Relaxed structures: K2PtBr4

In K2PtBr4, one Br atom in 16 was replaced by S, Se or Te. All runs used one cell of 28 atoms, in which the atoms and the lattice relaxed.

K2PtBr4 (P4/mmm), relaxed in HSE06:
{"group": "P4/mmm", "cell": {"a": 7.475, "c": 4.424}, "sites": [["Br", "4j", 0.2312, 0.2312, 0], ["K", "2e", 0, 0.5, 0.5], ["Pt", "1a", 0, 0, 0]]}

K2PtBr4 (P4/mmm), relaxed in r2SCANh:
{"group": "P4/mmm", "cell": {"a": 7.411, "c": 4.33}, "sites": [["Br", "4j", 0.2335, 0.2335, 0], ["K", "2e", 0, 0.5, 0.5], ["Pt", "1a", 0, 0, 0]]}

S substituting for Br in K2PtBr4 (P4/mmm), 1 in 16, spin-polarized, relaxed in HSE06:
{"group": "Imm2", "cell": {"a": 10.577, "b": 17.546, "c": 10.618}, "sites": [["Br", "2a", 0, 0, 0.2336], ["Br", "2b", 0, 0.5, 0.2284], ["Br", "2b", 0, 0.5, 0.7681], ["Br", "4c", 0.2311, 0.5, 0.9982], ["Br", "4c", 0.2317, 0, 0.9993], ["Br", "4d", 0, 0.2467, 0.7693], ["Br", "4d", 0, 0.251, 0.2295], ["Br", "8e", 0.2311, 0.2491, 0.9995], ["K", "8e", 0.2489, 0.1224, 0.7487], ["K", "8e", 0.2498, 0.1256, 0.2505], ["Pt", "2a", 0, 0, 0.9966], ["Pt", "2b", 0, 0.5, 0.9983], ["Pt", "4d", 0, 0.2489, 0.9995], ["S", "2a", 0, 0, 0.7885]]}

S substituting for Br in K2PtBr4 (P4/mmm), 1 in 16, spin-polarized, relaxed in PBEsol:
{"group": "Imm2", "cell": {"a": 10.353, "b": 17.126, "c": 10.401}, "sites": [["Br", "2a", 0, 0, 0.7627], ["Br", "2b", 0, 0.5, 0.2365], ["Br", "2b", 0, 0.5, 0.7687], ["Br", "4c", 0.235, 0.5, 0.0027], ["Br", "4c", 0.2359, 0, 0.9998], ["Br", "4d", 0, 0.2463, 0.234], ["Br", "4d", 0, 0.2509, 0.7666], ["Br", "8e", 0.235, 0.2489, 0.0004], ["K", "8e", 0.2475, 0.1217, 0.2515], ["K", "8e", 0.2494, 0.3742, 0.2493], ["Pt", "2a", 0, 0, 0.0027], ["Pt", "2b", 0, 0.5, 0.0025], ["Pt", "4d", 0, 0.2487, 0.0003], ["S", "2a", 0, 0, 0.2154]]}

S substituting for Br in K2PtBr4 (P4/mmm), 1 in 16, spin-polarized, relaxed in r2SCAN:
{"group": "Imm2", "cell": {"a": 10.484, "b": 17.169, "c": 10.533}, "sites": [["Br", "2a", 0, 0, 0.7641], ["Br", "2b", 0, 0.5, 0.2348], ["Br", "2b", 0, 0.5, 0.7689], ["Br", "4c", 0.2341, 0.5, 0.0019], ["Br", "4c", 0.2349, 0, 0.0004], ["Br", "4d", 0, 0.2467, 0.2334], ["Br", "4d", 0, 0.2509, 0.7676], ["Br", "8e", 0.2341, 0.249, 0.0004], ["K", "8e", 0.2486, 0.1224, 0.2515], ["K", "8e", 0.2498, 0.3744, 0.2492], ["Pt", "2a", 0, 0, 0.0043], ["Pt", "2b", 0, 0.5, 0.0018], ["Pt", "4d", 0, 0.2488, 0.0004], ["S", "2a", 0, 0, 0.2144]]}

S substituting for Br in K2PtBr4 (P4/mmm), 1 in 16, spin-polarized, relaxed in r2SCANh:
{"group": "Imm2", "cell": {"a": 10.484, "b": 17.157, "c": 10.532}, "sites": [["Br", "2a", 0, 0, 0.7642], ["Br", "2b", 0, 0.5, 0.2342], ["Br", "2b", 0, 0.5, 0.7693], ["Br", "4c", 0.2335, 0.5, 0.0018], ["Br", "4c", 0.2342, 0, 0.0004], ["Br", "4d", 0, 0.2468, 0.233], ["Br", "4d", 0, 0.2509, 0.7683], ["Br", "8e", 0.2335, 0.2491, 0.0005], ["K", "8e", 0.2486, 0.1225, 0.2513], ["K", "8e", 0.25, 0.1255, 0.7494], ["Pt", "2a", 0, 0, 0.004], ["Pt", "2b", 0, 0.5, 0.0016], ["Pt", "4d", 0, 0.2488, 0.0005], ["S", "2a", 0, 0, 0.2138]]}

Se substituting for Br in K2PtBr4 (P4/mmm), 1 in 16, spin-polarized, relaxed in HSE06:
{"group": "Imm2", "cell": {"a": 10.679, "b": 17.565, "c": 10.577}, "sites": [["Br", "2a", 0, 0, 0.7629], ["Br", "2b", 0, 0.5, 0.2328], ["Br", "2b", 0, 0.5, 0.7704], ["Br", "4c", 0.2287, 0.5, 0.0017], ["Br", "4c", 0.2293, 0, 0.999], ["Br", "4d", 0, 0.2455, 0.2317], ["Br", "4d", 0, 0.2497, 0.7695], ["Br", "8e", 0.2289, 0.2487, 0.0006], ["K", "8e", 0.2452, 0.3761, 0.7512], ["K", "8e", 0.2499, 0.1251, 0.7491], ["Pt", "2a", 0, 0, 0.0009], ["Pt", "2b", 0, 0.5, 0.0018], ["Pt", "4d", 0, 0.2481, 0.0007], ["Se", "2a", 0, 0, 0.2222]]}

Se substituting for Br in K2PtBr4 (P4/mmm), 1 in 16, spin-polarized, relaxed in PBEsol:
{"group": "Imm2", "cell": {"a": 10.451, "b": 17.143, "c": 10.363}, "sites": [["Br", "2a", 0, 0, 0.7592], ["Br", "2b", 0, 0.5, 0.2371], ["Br", "2b", 0, 0.5, 0.7675], ["Br", "4c", 0.2327, 0.5, 0.0022], ["Br", "4c", 0.2335, 0, 0.9986], ["Br", "4d", 0, 0.2447, 0.2348], ["Br", "4d", 0, 0.2493, 0.7656], ["Br", "8e", 0.2329, 0.2484, 0.0003], ["K", "8e", 0.2465, 0.3767, 0.7516], ["K", "8e", 0.2492, 0.3747, 0.2489], ["Pt", "2a", 0, 0, 0.0005], ["Pt", "2b", 0, 0.5, 0.0024], ["Pt", "4d", 0, 0.2475, 0.0004], ["Se", "2a", 0, 0, 0.2265]]}

Se substituting for Br in K2PtBr4 (P4/mmm), 1 in 16, spin-polarized, relaxed in r2SCAN:
{"group": "Imm2", "cell": {"a": 10.583, "b": 17.187, "c": 10.494}, "sites": [["Br", "2a", 0, 0, 0.2395], ["Br", "2b", 0, 0.5, 0.2322], ["Br", "2b", 0, 0.5, 0.7643], ["Br", "4c", 0.2317, 0.5, 0.9983], ["Br", "4c", 0.2326, 0, 0.001], ["Br", "4d", 0, 0.2455, 0.7658], ["Br", "4d", 0, 0.2493, 0.2334], ["Br", "8e", 0.2319, 0.2486, 0.9996], ["K", "8e", 0.2458, 0.3761, 0.2486], ["K", "8e", 0.2496, 0.3748, 0.7512], ["Pt", "2a", 0, 0, 0.9981], ["Pt", "2b", 0, 0.5, 0.9982], ["Pt", "4d", 0, 0.2479, 0.9995], ["Se", "2a", 0, 0, 0.7747]]}

Se substituting for Br in K2PtBr4 (P4/mmm), 1 in 16, spin-polarized, relaxed in r2SCANh:
{"group": "Imm2", "cell": {"a": 10.584, "b": 17.185, "c": 10.491}, "sites": [["Br", "2a", 0, 0, 0.7609], ["Br", "2b", 0, 0.5, 0.2348], ["Br", "2b", 0, 0.5, 0.768], ["Br", "4c", 0.2311, 0.5, 0.0015], ["Br", "4c", 0.2319, 0, 0.9992], ["Br", "4d", 0, 0.2456, 0.2338], ["Br", "4d", 0, 0.2492, 0.7672], ["Br", "8e", 0.2313, 0.2486, 0.0004], ["K", "8e", 0.2455, 0.3759, 0.7514], ["K", "8e", 0.2498, 0.3749, 0.2491], ["Pt", "2a", 0, 0, 0.0018], ["Pt", "2b", 0, 0.5, 0.0015], ["Pt", "4d", 0, 0.2478, 0.0006], ["Se", "2a", 0, 0, 0.2246]]}

Te substituting for Br in K2PtBr4 (P4/mmm), 1 in 16, spin-polarized, relaxed in HSE06:
{"group": "Imm2", "cell": {"a": 10.868, "b": 17.597, "c": 10.523}, "sites": [["Br", "2a", 0, 0, 0.2442], ["Br", "2b", 0, 0.5, 0.2302], ["Br", "2b", 0, 0.5, 0.7652], ["Br", "4c", 0.2245, 0.5, 0.9976], ["Br", "4c", 0.2254, 0, 0.0041], ["Br", "4d", 0, 0.2438, 0.767], ["Br", "4d", 0, 0.2478, 0.2317], ["Br", "8e", 0.225, 0.248, 0.9993], ["K", "8e", 0.2364, 0.3739, 0.2485], ["K", "8e", 0.249, 0.1242, 0.2516], ["Pt", "2a", 0, 0, 0.0032], ["Pt", "2b", 0, 0.5, 0.9971], ["Pt", "4d", 0, 0.2467, 0.999], ["Te", "2a", 0, 0, 0.7637]]}

Te substituting for Br in K2PtBr4 (P4/mmm), 1 in 16, spin-polarized, relaxed in PBEsol:
{"group": "Imm2", "cell": {"a": 10.64, "b": 17.167, "c": 10.304}, "sites": [["Br", "2a", 0, 0, 0.7525], ["Br", "2b", 0, 0.5, 0.239], ["Br", "2b", 0, 0.5, 0.7663], ["Br", "4c", 0.2284, 0.5, 0.0021], ["Br", "4c", 0.2294, 0, 0.9965], ["Br", "4d", 0, 0.2417, 0.2361], ["Br", "4d", 0, 0.2467, 0.7641], ["Br", "8e", 0.2288, 0.2473, 0.0004], ["K", "8e", 0.2368, 0.3744, 0.7521], ["K", "8e", 0.2498, 0.3756, 0.248], ["Pt", "2a", 0, 0, 0.9971], ["Pt", "2b", 0, 0.5, 0.0032], ["Pt", "4d", 0, 0.2455, 0.0005], ["Te", "2a", 0, 0, 0.2414]]}

Te substituting for Br in K2PtBr4 (P4/mmm), 1 in 16, spin-polarized, relaxed in r2SCAN:
{"group": "Imm2", "cell": {"a": 10.782, "b": 17.219, "c": 10.43}, "sites": [["Br", "2a", 0, 0, 0.7531], ["Br", "2b", 0, 0.5, 0.238], ["Br", "2b", 0, 0.5, 0.7669], ["Br", "4c", 0.2271, 0.5, 0.0023], ["Br", "4c", 0.2283, 0, 0.9964], ["Br", "4d", 0, 0.2439, 0.2356], ["Br", "4d", 0, 0.2468, 0.7649], ["Br", "8e", 0.2277, 0.2479, 0.0004], ["K", "8e", 0.2363, 0.3739, 0.7517], ["K", "8e", 0.2499, 0.1243, 0.7481], ["Pt", "2a", 0, 0, 0.9982], ["Pt", "2b", 0, 0.5, 0.003], ["Pt", "4d", 0, 0.2464, 0.0007], ["Te", "2a", 0, 0, 0.2402]]}

Te substituting for Br in K2PtBr4 (P4/mmm), 1 in 16, spin-polarized, relaxed in r2SCANh:
{"group": "Imm2", "cell": {"a": 10.781, "b": 17.218, "c": 10.433}, "sites": [["Br", "2a", 0, 0, 0.2462], ["Br", "2b", 0, 0.5, 0.233], ["Br", "2b", 0, 0.5, 0.7631], ["Br", "4c", 0.2265, 0.5, 0.9981], ["Br", "4c", 0.2277, 0, 0.0034], ["Br", "4d", 0, 0.2439, 0.7649], ["Br", "4d", 0, 0.2466, 0.2344], ["Br", "8e", 0.2272, 0.2478, 0.9996], ["K", "8e", 0.236, 0.3737, 0.2484], ["K", "8e", 0.2497, 0.1243, 0.2514], ["Pt", "2a", 0, 0, 0.0019], ["Pt", "2b", 0, 0.5, 0.9975], ["Pt", "4d", 0, 0.2463, 0.9993], ["Te", "2a", 0, 0, 0.7605]]}
